Relaxed structures: SiGe

In SiGe, every Ge atom was replaced by C or Sn. Each began in the structure of SiGe, and the atoms and the lattice relaxed within its symmetry.

SiGe (R3m), relaxed in LDA (SIESTA):
{"group": "R3m", "cell": {"a": 3.911, "c": 67.006}, "sites": [["Ge", "3a", 0, 0, 0.2142], ["Ge", "3a", 0, 0, 0.3585], ["Ge", "3a", 0, 0, 0.5347], ["Ge", "3a", 0, 0, 0.6789], ["Ge", "3a", 0, 0, 0.8206], ["Ge", "3a", 0, 0, 0.9282], ["Ge", "3a", 0, 0, 0.9649], ["Si", "3a", 0, 0, 0.0719], ["Si", "3a", 0, 0, 0.107], ["Si", "3a", 0, 0, 0.2498], ["Si", "3a", 0, 0, 0.3942], ["Si", "3a", 0, 0, 0.4991], ["Si", "3a", 0, 0, 0.6433], ["Si", "3a", 0, 0, 0.7848]]}

SiC (R3m), unstable to distortion according to a learned potential, relaxed in r2SCAN (VASP):
{"group": "R3m", "cell": {"a": 2.873, "c": 62.084}, "sites": [["C", "3a", 0, 0, 0.0447], ["C", "3a", 0, 0, 0.0703], ["C", "3a", 0, 0, 0.1613], ["C", "3a", 0, 0, 0.3365], ["C", "3a", 0, 0, 0.4534], ["C", "3a", 0, 0, 0.6619], ["C", "3a", 0, 0, 0.7786], ["Si", "3a", 0, 0, 0.1919], ["Si", "3a", 0, 0, 0.367], ["Si", "3a", 0, 0, 0.484], ["Si", "3a", 0, 0, 0.6301], ["Si", "3a", 0, 0, 0.7481], ["Si", "3a", 0, 0, 0.891], ["Si", "3a", 0, 0, 0.9312]]}

SiC (R3m), unstable to distortion according to a learned potential, relaxed in PBEsol (VASP):
{"group": "R3m", "cell": {"a": 2.852, "c": 62.726}, "sites": [["C", "3a", 0, 0, 0.0452], ["C", "3a", 0, 0, 0.07], ["C", "3a", 0, 0, 0.161], ["C", "3a", 0, 0, 0.3367], ["C", "3a", 0, 0, 0.4529], ["C", "3a", 0, 0, 0.6625], ["C", "3a", 0, 0, 0.7785], ["Si", "3a", 0, 0, 0.1912], ["Si", "3a", 0, 0, 0.3669], ["Si", "3a", 0, 0, 0.4835], ["Si", "3a", 0, 0, 0.6308], ["Si", "3a", 0, 0, 0.7483], ["Si", "3a", 0, 0, 0.8915], ["Si", "3a", 0, 0, 0.9312]]}

SiC (R3m), unstable to distortion according to a learned potential, relaxed in LDA (SIESTA):
{"group": "R3m", "cell": {"a": 2.847, "c": 62.624}, "sites": [["C", "3a", 0, 0, 0.0452], ["C", "3a", 0, 0, 0.0701], ["C", "3a", 0, 0, 0.1608], ["C", "3a", 0, 0, 0.3368], ["C", "3a", 0, 0, 0.4528], ["C", "3a", 0, 0, 0.6626], ["C", "3a", 0, 0, 0.7785], ["Si", "3a", 0, 0, 0.191], ["Si", "3a", 0, 0, 0.367], ["Si", "3a", 0, 0, 0.4833], ["Si", "3a", 0, 0, 0.631], ["Si", "3a", 0, 0, 0.7483], ["Si", "3a", 0, 0, 0.8914], ["Si", "3a", 0, 0, 0.9312]]}

SiSn (R3m), relaxed in r2SCAN (VASP):
{"group": "R3m", "cell": {"a": 4.232, "c": 73.415}, "sites": [["Si", "3a", 0, 0, 0.2185], ["Si", "3a", 0, 0, 0.3549], ["Si", "3a", 0, 0, 0.5043], ["Si", "3a", 0, 0, 0.6013], ["Si", "3a", 0, 0, 0.7509], ["Si", "3a", 0, 0, 0.8939], ["Si", "3a", 0, 0, 0.926], ["Sn", "3a", 0, 0, 0.0335], ["Sn", "3a", 0, 0, 0.0723], ["Sn", "3a", 0, 0, 0.1829], ["Sn", "3a", 0, 0, 0.3197], ["Sn", "3a", 0, 0, 0.4691], ["Sn", "3a", 0, 0, 0.6367], ["Sn", "3a", 0, 0, 0.7861]]}

SiSn (R3m), relaxed in PBEsol (VASP):
{"group": "R3m", "cell": {"a": 4.208, "c": 73.253}, "sites": [["Si", "3a", 0, 0, 0.0741], ["Si", "3a", 0, 0, 0.1062], ["Si", "3a", 0, 0, 0.2491], ["Si", "3a", 0, 0, 0.3994], ["Si", "3a", 0, 0, 0.4953], ["Si", "3a", 0, 0, 0.6453], ["Si", "3a", 0, 0, 0.781], ["Sn", "3a", 0, 0, 0.2139], ["Sn", "3a", 0, 0, 0.364], ["Sn", "3a", 0, 0, 0.5304], ["Sn", "3a", 0, 0, 0.6804], ["Sn", "3a", 0, 0, 0.8166], ["Sn", "3a", 0, 0, 0.9278], ["Sn", "3a", 0, 0, 0.9665]]}

SiSn (R3m), relaxed in LDA (SIESTA):
{"group": "R3m", "cell": {"a": 4.195, "c": 72.897}, "sites": [["Si", "3a", 0, 0, 0.074], ["Si", "3a", 0, 0, 0.1063], ["Si", "3a", 0, 0, 0.2491], ["Si", "3a", 0, 0, 0.3992], ["Si", "3a", 0, 0, 0.4954], ["Si", "3a", 0, 0, 0.6452], ["Si", "3a", 0, 0, 0.7811], ["Sn", "3a", 0, 0, 0.2139], ["Sn", "3a", 0, 0, 0.3638], ["Sn", "3a", 0, 0, 0.5306], ["Sn", "3a", 0, 0, 0.6804], ["Sn", "3a", 0, 0, 0.8167], ["Sn", "3a", 0, 0, 0.9279], ["Sn", "3a", 0, 0, 0.9665]]}
